Orthorhombic IrFe3Ru5 from first principles

IrFe3Ru5 was built from IrNi8 (I4/mmm) by replacing Ni by Ru, then replacing 37.5% of the Ru by Fe in an ordered pattern.

How was it computed?
PBEsol: plane-wave DFT, gave the structure
HSE06: hybrid DFT, at the PBEsol geometry
PET-OMat-S: machine-learned potential, relaxed for itself
r2SCAN: meta-GGA DFT, relaxed for itself

Computing times, on virtual CPUs of a shared AMD EPYC server
Method | k-points | One run
PBEsol | 9×9×9 | 2.4 min on 2 CPUs
r2SCAN | 9×9×9 | 2.5 min on 2 CPUs
HSE06 | 9×9×9 | 6.9 min on 16 CPUs
PET-OMat-S | n/a | under 1 s on 1 CPU
One run is the wall time to compute the 9-atom cell from scratch, at fixed geometry with those k-points, plus any analysis of its bands, orbitals and charges, which differs between methods.

HSE06 tends to make a metal's bands too wide and its moments too large, so a GGA is often nearer to measurement. The density of states is a broadened average over interpolated bands, and can be 20% or more from the value at the Fermi level itself. Bulk IrFe3Ru5 was computed with parallel spins. At its relaxed geometry under PBEsol, the lower of two antiparallel starts ends within 15 meV per magnetic atom, so the true order is left open. A review of the runs doubts the formation energy from HSE06, as the result may owe much to the strain of another method's geometry.

What does the calculation predict?
Property | Method and value
Formation energy (eV/atom) | PBEsol gives 0.076, PET-OMat-S gives 0.085
Spin moment per atom (μB) | PBEsol gives 0.56, HSE06 gives 0.82, r2SCAN gives 0.83
Volume per atom (Å³) | PBEsol gives 12.62, PET-OMat-S gives 12.77
Bulk modulus (GPa) | PET-OMat-S gives 202
Density of states within 0.4 eV of E_F (states/eV per atom) | PBEsol gives 1.13, HSE06 gives 0.73, r2SCAN gives 0.98

It has no band gap in PBEsol, and the states at the Fermi level are mainly Ru d and Fe d. It has none in HSE06 either.

What is known of its stability?
At 0 K, PET-OMat-S finds no imaginary vibration in a supercell of 72 atoms. In PBEsol it is unstable against its elements.

Where are the atoms?
Orthorhombic, Imm2 (No. 44), with a = 3.655 Å, b = 7.926 Å, c = 7.838 Å
Ru 4d (0, 0.332, 0.331), 4d (0, 0.334, 0.001), 2a (0, 0, 0.334)
Fe 4d (0, 0.333, 0.667), 2a (0, 0, 0.667)
Ir 2a (0, 0, 0.002)